Tetragonal BaYMn2O6 from first principles

This crystal was derived from BaNdMn2O6 (P4/mmm) by replacing Nd by Y.

We optimised the atoms and lattice with plane-wave PBEsol in VASP, keeping the symmetry. We then ran the hybrid HSE06 (our DFT code) on the result. For comparison we relaxed it with the machine-learned potential MACE-MPA-0.

Computing times, on virtual CPUs of a shared AMD EPYC server
Method | k-points | One run
PBEsol (VASP) | 9×9×5 | not given
r2SCAN (VASP) | 9×9×5 | not given
HSE06 (our DFT code) | 9×9×5 | 3.9 min on 12 CPUs
HSE06 (VASP) | 5×5×3 | not given
MACE-MPA-0 | n/a | under 1 s on 1 CPU
PBEsol+DMFT (w2dynamics) | 10×10×6 | not given
One run is the wall time to compute the 10-atom cell from scratch, at fixed geometry with those k-points, plus any analysis of its bands, orbitals and charges, which differs between methods. DMFT's k-points and times are for primitive cells, which can have fewer atoms, and one run covers its bands and all the iterations of its loop.

A machine-learned potential finds that this structure, once disturbed, distorts and gains at least 35 meV per atom. The formation energy's elemental references include antiferromagnetic fcc Mn. Optical values are for the mean permittivity over polarisations, from direct transitions, broadened by 0.1 eV or more, and lack excitons, local fields and phonons. They have a k-mesh of their own (14×14×8), which can leave them a few per cent off. Free electrons have Gaussian fillings of 0.2 eV here, and an assumed damping of 0.1 eV. In tests on known metals, the reflectance of orange or red light was typically 5 points off, but up to 30 in coloured ones such as copper and gold. Where d or f shells are partly filled, semilocal DFT can put their empty levels several eV too low, or make an insulator a metal, and the spectrum is then far off. HSE06 tends to make a metal's bands too wide and its moments too large, so a GGA is often nearer to measurement. Bulk BaYMn2O6 was computed with parallel spins. At its relaxed geometry under PBEsol, one antiparallel start ends about 135 meV per magnetic atom higher, and no other order was tried.

data_BaYMn2O6
_symmetry_space_group_name_H-M 'P4/mmm'
_symmetry_Int_Tables_number 123
_cell_length_a 3.83
_cell_length_b 3.83
_cell_length_c 7.642
_cell_angle_alpha 90
_cell_angle_beta 90
_cell_angle_gamma 90
loop_
_atom_site_label
_atom_site_fract_x
_atom_site_fract_y
_atom_site_fract_z
O1 0.5 0.5 0
O2 0.5 0.5 0.5
O3 0 0.5 0.2788
Mn1 0.5 0.5 0.2558
Ba1 0 0 0
Y1 0 0 0.5

Property | Method and value
Formation energy (eV/atom) | PBEsol gives −2.525
Spin moment per atom (μB) | PBEsol gives 0.69, HSE06 gives 0.70
Volume per atom (Å³) | PBEsol gives 11.21, MACE-MPA-0 gives 12.02
Reflectance at 589 nm (%) | PBEsol gives 15.5
Refractive index at 589 nm | PBEsol gives 1.97

It has no band gap in PBEsol, and the states at the Fermi level are mainly Mn d. It has none in HSE06 either. Dynamical mean-field theory (PBEsol+DMFT in w2dynamics; U = 6.8 eV and J = 0.76 eV on Mn d; a static U of 8 eV on O p) describes the paramagnet at 600 K. Such results depend on U and J, and some true Mott insulators stay metals. The paramagnet is a bad metal, in which d electrons of Mn scatter too strongly to form quasiparticles, so it has no mass enhancement. It has unscreened d moments of up to 3.4 μB.

At 0 K, PBEsol in our DFT code finds it unstable, with imaginary vibration at the zone centre (down to 97i cm⁻¹).